Relaxed structures: TiCuB

In TiCuB, one B atom in 10 was replaced by C or Ga. All runs used one cell of 30 atoms, in which the atoms and the lattice relaxed.

TiCuB (Cmcm), relaxed in r2SCAN+D3(BJ)-ATM:
{"group": "Cmcm", "cell": {"a": 3.241, "b": 13.193, "c": 2.999}, "sites": [["B", "4c", 0, 0.466, 0.25], ["Cu", "4c", 0, 0.2951, 0.25], ["Ti", "4c", 0, 0.0923, 0.25]]}

TiCuB (Cmcm), relaxed in HSE06:
{"group": "Cmcm", "cell": {"a": 3.25, "b": 13.311, "c": 3.003}, "sites": [["B", "4c", 0, 0.4663, 0.75], ["Cu", "4c", 0, 0.2955, 0.75], ["Ti", "4c", 0, 0.0908, 0.75]]}

C substituting for B in TiCuB (Cmcm), 1 in 10, relaxed in r2SCAN:
30
Lattice="-3.2635 0 -5.9578 6.5256 0 -2.9782 1.6317 -6.6076 2.9789" pbc="T T T"
Cu 3.271 -3.898 -6.693
Ti 0.007 -1.211 -6.722
Ti 3.255 -1.212 -6.715
Ti 4.907 -5.389 -5.21
Cu 1.629 -2.706 -5.222
Cu 4.896 -2.706 -5.203
B -1.624 -0.455 -5.211
B 1.633 -0.459 -5.229
B 4.892 -0.459 -5.196
B 3.263 -6.165 -3.762
B 0 -6.163 -3.723
Cu 0 -3.897 -3.723
Cu 3.254 -3.898 -3.732
Ti 0 -1.223 -3.723
Ti 3.269 -1.212 -3.71
Ti 1.629 -5.395 -2.242
Ti 4.894 -5.395 -2.234
Cu 1.627 -2.707 -2.233
Cu 4.894 -2.746 -2.234
B 1.623 -0.455 -2.236
C 4.894 -0.371 -2.234
B 3.257 -6.162 -0.755
B 0.006 -6.162 -0.734
B 6.525 -6.165 -0.705
Cu 0.01 -3.898 -0.743
Cu 3.253 -3.898 -0.746
Ti -0.008 -1.211 -0.725
Ti 4.882 -5.389 0.743
Cu 1.635 -2.707 0.744
Ti 1.633 -5.395 0.753

C substituting for B in TiCuB (Cmcm), 1 in 10, relaxed in PBEsol:
30
Lattice="-3.2365 0 -5.9422 6.472 0 -2.9706 1.6183 -6.5708 2.9711" pbc="T T T"
Cu 3.243 -3.881 -6.678
Ti 0.01 -1.205 -6.706
Ti 3.227 -1.205 -6.701
Ti 4.863 -5.361 -5.197
Cu 1.617 -2.687 -5.205
Cu 4.854 -2.687 -5.193
B -1.609 -0.456 -5.199
B 1.62 -0.46 -5.213
B 4.851 -0.46 -5.185
B 0 -6.125 -3.714
B 3.237 -6.128 -3.75
Cu 0 -3.88 -3.714
Cu 3.228 -3.881 -3.72
Ti 0 -1.218 -3.714
Ti 3.245 -1.205 -3.697
Ti 1.617 -5.363 -2.236
Ti 4.854 -5.363 -2.228
Cu 1.613 -2.688 -2.225
Cu 4.854 -2.721 -2.228
B 1.608 -0.456 -2.229
C 4.854 -0.374 -2.228
B 3.231 -6.124 -0.751
B 0.005 -6.124 -0.734
B 6.471 -6.128 -0.706
Cu 0.008 -3.881 -0.742
Cu 3.228 -3.881 -0.743
Ti -0.011 -1.205 -0.721
Ti 4.845 -5.361 0.741
Cu 1.623 -2.688 0.74
Ti 1.619 -5.363 0.751

C substituting for B in TiCuB (Cmcm), 1 in 10, relaxed in r2SCAN+D3(BJ)-ATM:
30
Lattice="-3.2505 0 -5.9424 6.4997 0 -2.9705 1.6252 -6.5849 2.9712" pbc="T T T"
Cu 3.258 -3.884 -6.676
Ti 0.007 -1.209 -6.705
Ti 3.243 -1.21 -6.698
Ti 4.888 -5.369 -5.197
Cu 1.622 -2.697 -5.208
Cu 4.877 -2.697 -5.19
B -1.617 -0.455 -5.198
B 1.626 -0.459 -5.215
B 4.873 -0.459 -5.183
B 3.251 -6.143 -3.751
B 0 -6.141 -3.714
Cu 0 -3.883 -3.714
Cu 3.241 -3.884 -3.722
Ti 0 -1.221 -3.714
Ti 3.257 -1.21 -3.7
Ti 1.623 -5.374 -2.236
Ti 4.875 -5.374 -2.228
Cu 1.621 -2.698 -2.227
Cu 4.875 -2.736 -2.228
B 1.617 -0.455 -2.23
C 4.875 -0.373 -2.228
B 3.244 -6.14 -0.753
B 0.006 -6.14 -0.733
B 6.499 -6.143 -0.704
Cu 0.01 -3.884 -0.741
Cu 3.24 -3.884 -0.744
Ti -0.008 -1.209 -0.723
Ti 4.862 -5.369 0.741
Cu 1.629 -2.698 0.742
Ti 1.627 -5.374 0.751

C substituting for B in TiCuB (Cmcm), 1 in 10, relaxed in HSE06:
30
Lattice="-3.2572 0 -5.9509 6.5134 0 -2.9749 1.6286 -6.6421 2.9755" pbc="T T T"
Cu 3.264 -3.924 -6.686
Ti 0.008 -1.201 -6.713
Ti 3.248 -1.201 -6.707
Ti 4.895 -5.437 -5.205
Cu 1.626 -2.716 -5.215
Cu 4.887 -2.716 -5.199
B -1.622 -0.455 -5.205
B 1.63 -0.458 -5.222
B 4.883 -0.458 -5.191
B 3.257 -6.2 -3.757
B 0 -6.198 -3.719
Cu 0 -3.923 -3.719
Cu 3.249 -3.924 -3.727
Ti 0 -1.212 -3.719
Ti 3.265 -1.201 -3.706
Ti 1.625 -5.44 -2.239
Ti 4.885 -5.439 -2.231
Cu 1.625 -2.716 -2.231
Cu 4.885 -2.748 -2.231
B 1.621 -0.455 -2.233
C 4.885 -0.375 -2.231
B 3.252 -6.196 -0.754
B 0.005 -6.196 -0.734
B 6.513 -6.2 -0.705
Cu 0.009 -3.923 -0.742
Cu 3.248 -3.923 -0.745
Ti -0.008 -1.201 -0.725
Ti 4.875 -5.437 0.742
Cu 1.631 -2.716 0.744
Ti 1.632 -5.44 0.752

Ga substituting for B in TiCuB (Cmcm), 1 in 10, relaxed in r2SCAN:
30
Lattice="-3.2868 0 -6.134 6.5761 0 -3.0683 1.6434 -6.67 3.067" pbc="T T T"
Cu 3.312 -3.934 -6.861
Ti -0.085 -1.25 -6.813
Ti 3.371 -1.251 -6.811
Ti 4.973 -5.392 -5.359
Cu 1.608 -2.732 -5.393
B -1.662 -0.434 -5.36
B 1.621 -0.426 -5.357
B 4.956 -0.426 -5.379
Cu 4.97 -2.732 -5.343
Cu 3.265 -3.934 -3.875
Ti 3.207 -1.251 -3.925
B 0.001 -6.205 -3.834
Cu 0.001 -3.922 -3.834
Ti 0.001 -1.205 -3.834
B 3.272 -6.116 -3.721
Ti 4.932 -5.461 -2.301
Ti 1.633 -5.434 -2.29
Cu 4.932 -2.917 -2.301
Cu 1.662 -2.738 -2.332
Ga 4.932 -0.622 -2.301
B 1.664 -0.434 -2.308
B 6.592 -6.116 -0.882
Ti 0.086 -1.25 -0.856
B 0.004 -6.211 -0.776
B 3.284 -6.211 -0.759
Cu 0.042 -3.941 -0.777
Cu 3.246 -3.941 -0.757
Ti 1.655 -5.434 0.755
Ti 4.891 -5.392 0.757
Cu 1.626 -2.738 0.798

Ga substituting for B in TiCuB (Cmcm), 1 in 10, relaxed in PBEsol:
30
Lattice="-3.2572 0 -6.1193 6.5167 0 -3.0608 1.6286 -6.6352 3.0596" pbc="T T T"
Cu 3.283 -3.916 -6.845
Ti -0.083 -1.246 -6.795
Ti 3.338 -1.246 -6.793
Cu 1.592 -2.714 -5.381
B 4.912 -0.428 -5.365
Ti 4.929 -5.361 -5.346
Cu 4.926 -2.714 -5.329
B -1.65 -0.435 -5.346
B 1.605 -0.428 -5.346
Cu 3.235 -3.916 -3.866
Ti 3.18 -1.246 -3.917
B 0.001 -6.171 -3.825
Cu 0.001 -3.906 -3.825
Ti 0.001 -1.201 -3.825
B 3.242 -6.082 -3.713
Ti 1.618 -5.405 -2.284
Ti 4.888 -5.43 -2.296
Cu 4.888 -2.9 -2.296
Cu 1.649 -2.718 -2.328
Ga 4.888 -0.617 -2.296
B 1.651 -0.435 -2.303
B 6.533 -6.082 -0.879
Ti 0.084 -1.246 -0.854
B 0.004 -6.176 -0.772
B 3.255 -6.176 -0.758
Cu 0.043 -3.924 -0.773
Cu 3.215 -3.924 -0.757
Ti 1.641 -5.405 0.754
Ti 4.846 -5.361 0.754
Cu 1.61 -2.718 0.798

Ga substituting for B in TiCuB (Cmcm), 1 in 10, relaxed in r2SCAN+D3(BJ)-ATM:
30
Lattice="-3.2731 0 -6.1172 6.5484 0 -3.0597 1.6366 -6.6474 3.0586" pbc="T T T"
Cu 3.298 -3.919 -6.842
Ti -0.084 -1.249 -6.794
Ti 3.355 -1.249 -6.793
Cu 1.6 -2.723 -5.379
B 4.936 -0.426 -5.364
Ti 4.952 -5.371 -5.344
Cu 4.949 -2.723 -5.328
B -1.656 -0.434 -5.345
B 1.614 -0.426 -5.343
Cu 3.251 -3.919 -3.865
Ti 3.194 -1.249 -3.914
B 0.001 -6.183 -3.824
Cu 0.001 -3.908 -3.824
Ti 0.001 -1.204 -3.824
B 3.259 -6.095 -3.711
Ti 1.626 -5.414 -2.283
Ti 4.911 -5.44 -2.295
Cu 4.911 -2.906 -2.295
Cu 1.656 -2.729 -2.326
Ga 4.911 -0.619 -2.295
B 1.657 -0.434 -2.302
B 6.564 -6.095 -0.878
Ti 0.085 -1.249 -0.853
B 0.004 -6.189 -0.773
B 3.27 -6.189 -0.757
Cu 0.042 -3.927 -0.774
Cu 3.232 -3.927 -0.756
Ti 1.648 -5.414 0.754
Ti 4.871 -5.371 0.755
Cu 1.619 -2.729 0.796

Ga substituting for B in TiCuB (Cmcm), 1 in 10, relaxed in HSE06:
30
Lattice="-3.288 0 -6.1253 6.5793 0 -3.0644 1.644 -6.7062 3.0627" pbc="T T T"
Cu 3.315 -3.96 -6.852
Ti -0.088 -1.235 -6.8
Ti 3.378 -1.236 -6.8
Ti 4.976 -5.441 -5.352
Cu 1.61 -2.741 -5.388
B -1.662 -0.432 -5.354
B 4.959 -0.425 -5.372
Cu 4.971 -2.741 -5.334
B 1.622 -0.425 -5.349
Cu 3.266 -3.96 -3.87
Ti 3.203 -1.236 -3.922
B 0.001 -6.238 -3.829
Cu 0.001 -3.947 -3.829
Ti 0.001 -1.191 -3.829
B 3.276 -6.156 -3.717
Ti 1.635 -5.482 -2.287
Ti 4.934 -5.509 -2.298
Cu 4.934 -2.934 -2.298
Cu 1.662 -2.747 -2.327
Ga 4.934 -0.635 -2.298
B 1.663 -0.432 -2.304
B 6.593 -6.156 -0.88
Ti 0.089 -1.235 -0.857
B 0.005 -6.247 -0.775
B 3.284 -6.247 -0.757
Cu 0.042 -3.967 -0.777
Cu 3.248 -3.967 -0.755
Ti 1.655 -5.482 0.755
Ti 4.893 -5.441 0.755
Cu 1.628 -2.747 0.795
